Relaxed structures: MnPd2

One point defect at a time was put into MnPd2: Pd vacancy (site 1 of 2); Mn-on-Pd antisite (site 1 of 2); Pd vacancy (site 2 of 2). The perfect cell has 24 atoms. Its lattice was held, and the atoms relaxed.

MnPd2 (Pnma), spin-polarized, relaxed in r2SCAN:
{"group": "Pnma", "cell": {"a": 5.463, "b": 4.028, "c": 8.115}, "sites": [["Mn", "4c", 0.1469, 0.25, 0.0924], ["Pd", "4c", 0.0918, 0.25, 0.7618], ["Pd", "4c", 0.142, 0.25, 0.4228]]}

A neutral Pd vacancy (site 1 of 2) in MnPd2 (Pnma), 24-atom cell, spin-polarized, relaxed in r2SCAN:
23
Lattice="-5.4626 4.0276 0 5.4626 4.0276 0 0 -4.0276 -8.115" pbc="T T T"
Pd -3.521 -1.009 -7.491
Pd 1.942 -1.005 -7.491
Mn -0.81 -0.997 -7.365
Mn -0.81 3.011 -7.365
Pd -4.976 1.007 -6.202
Pd 0.481 1.007 -6.108
Pd -2.252 1.007 -5.963
Pd 3.202 1.007 -5.985
Mn 1.868 -0.961 -4.787
Mn 1.868 2.975 -4.787
Pd -0.809 -1.023 -4.679
Pd -0.809 3.037 -4.679
Pd 0.789 5.035 -3.439
Mn -1.82 1.007 -3.306
Mn 3.522 1.007 -3.293
Pd -3.201 3.017 -2.148
Pd 2.261 3.024 -2.148
Pd -0.457 3.02 -1.95
Pd 5.006 3.021 -1.95
Mn 0.829 1.007 -0.843
Mn 0.825 5.035 -0.727
Pd -1.959 5.035 -0.632
Pd 3.547 5.035 -0.627

A neutral Pd vacancy (site 1 of 2) in MnPd2 (Pnma), 24-atom cell, spin-polarized, relaxed in PBEsol:
23
Lattice="-5.3981 3.9299 0 5.3981 3.9299 0 0 -3.9299 -8.0414" pbc="T T T"
Pd -3.445 -0.986 -7.411
Pd 1.953 -0.979 -7.411
Mn -0.744 -0.975 -7.326
Mn -0.744 2.939 -7.326
Pd -4.853 0.982 -6.111
Pd 0.547 0.982 -6.038
Pd -2.154 0.982 -5.942
Pd 3.235 0.982 -5.945
Mn 1.923 2.919 -4.727
Mn -3.475 2.976 -4.727
Pd -0.741 -0.979 -4.643
Pd -0.741 2.944 -4.643
Pd 0.736 4.912 -3.38
Mn -1.899 0.982 -3.3
Mn 3.421 0.982 -3.303
Pd 2.154 2.922 -2.117
Pd -3.244 2.973 -2.117
Pd -0.522 2.928 -1.951
Pd 4.876 2.967 -1.951
Mn 0.751 0.982 -0.763
Mn 0.746 4.912 -0.694
Pd -1.963 4.912 -0.648
Pd 3.447 4.912 -0.64

A neutral Mn-on-Pd antisite (site 1 of 2) in MnPd2 (Pnma), 24-atom cell, spin-polarized, relaxed in r2SCAN:
24
Lattice="-5.4626 4.0276 0 5.4626 4.0276 0 0 -4.0276 -8.115" pbc="T T T"
Pd -3.499 -1.016 -7.504
Pd 1.964 -0.997 -7.504
Mn -0.79 -1.006 -7.359
Mn -0.79 3.02 -7.359
Pd -4.927 1.007 -6.142
Pd 0.577 1.007 -6.11
Pd -2.16 1.007 -6.026
Pd 3.275 1.007 -5.978
Mn -3.462 2.96 -4.855
Mn 2.001 3.081 -4.855
Pd -0.713 -0.98 -4.669
Pd -0.713 2.994 -4.669
Mn 0.681 1.007 -3.42
Pd 0.759 5.035 -3.392
Mn -2.023 1.007 -3.301
Mn 3.57 1.007 -3.338
Pd 2.166 2.928 -2.173
Pd -3.297 3.113 -2.173
Pd -0.547 2.961 -1.937
Pd 4.916 3.08 -1.937
Mn 0.767 5.035 -0.753
Pd -1.968 5.035 -0.654
Mn 0.763 1.007 -0.636
Pd 3.45 5.035 -0.637

A neutral Mn-on-Pd antisite (site 1 of 2) in MnPd2 (Pnma), 24-atom cell, spin-polarized, relaxed in PBEsol:
24
Lattice="-5.3981 3.9299 0 5.3981 3.9299 0 0 -3.9299 -8.0414" pbc="T T T"
Pd -3.43 -0.985 -7.412
Pd 1.968 -0.98 -7.412
Mn -0.723 -0.98 -7.334
Mn -0.723 2.945 -7.334
Pd -4.813 0.982 -6.073
Pd -2.089 0.982 -5.982
Pd 0.62 0.982 -6.026
Pd 3.291 0.982 -5.958
Mn -3.371 2.895 -4.76
Mn 2.027 3 -4.76
Pd -0.68 -0.967 -4.646
Pd -0.68 2.931 -4.646
Mn 0.64 0.982 -3.364
Mn 3.431 0.982 -3.351
Mn -2.005 0.982 -3.312
Pd 0.722 4.912 -3.345
Pd 2.091 2.867 -2.127
Pd -3.307 3.028 -2.127
Pd -0.59 2.896 -1.945
Pd 4.808 2.999 -1.945
Pd -1.971 4.912 -0.661
Mn 0.707 4.912 -0.706
Pd 3.38 4.912 -0.654
Mn 0.697 0.982 -0.616

A neutral Pd vacancy (site 2 of 2) in MnPd2 (Pnma), 24-atom cell, spin-polarized, relaxed in r2SCAN:
23
Lattice="-5.4626 4.0276 0 5.4626 4.0276 0 0 -4.0276 -8.115" pbc="T T T"
Pd -3.526 -1.011 -7.482
Pd 1.936 -1.003 -7.482
Mn -0.79 -0.967 -7.329
Mn -0.79 2.981 -7.329
Pd -4.984 1.007 -6.196
Pd -2.199 1.007 -5.991
Pd 3.149 1.007 -5.989
Mn -3.552 3.009 -4.82
Mn 1.91 3.033 -4.82
Pd -0.779 -1.005 -4.691
Pd -0.779 3.019 -4.691
Pd 0.776 1.007 -3.514
Pd 0.773 5.035 -3.426
Mn -1.915 1.007 -3.295
Mn 3.53 1.007 -3.328
Pd -3.228 3.023 -2.127
Pd 2.234 3.018 -2.127
Pd -0.494 3.021 -1.922
Pd 4.969 3.021 -1.922
Mn 0.81 1.007 -0.792
Mn 0.82 5.035 -0.727
Pd -1.936 5.035 -0.622
Pd 3.511 5.035 -0.595

A neutral Pd vacancy (site 2 of 2) in MnPd2 (Pnma), 24-atom cell, spin-polarized, relaxed in PBEsol:
23
Lattice="-5.3981 3.9299 0 5.3981 3.9299 0 0 -3.9299 -8.0414" pbc="T T T"
Pd -3.473 -1.006 -7.381
Pd 1.925 -0.959 -7.381
Mn -0.742 -0.952 -7.303
Mn -0.742 2.917 -7.303
Pd -4.868 0.982 -6.12
Pd -2.118 0.982 -5.967
Pd 3.174 0.982 -5.942
Pd -0.711 -0.967 -4.681
Mn -3.432 2.929 -4.732
Pd -0.711 2.932 -4.681
Mn 1.966 2.966 -4.732
Pd 0.759 0.982 -3.464
Pd 0.739 4.912 -3.379
Mn -1.938 0.982 -3.31
Mn 3.451 0.982 -3.327
Pd -3.245 2.949 -2.079
Pd 2.153 2.946 -2.079
Pd -0.543 2.941 -1.933
Pd 4.855 2.954 -1.933
Mn 0.745 0.982 -0.744
Mn 0.737 4.912 -0.681
Pd -1.958 4.912 -0.63
Pd 3.431 4.912 -0.608
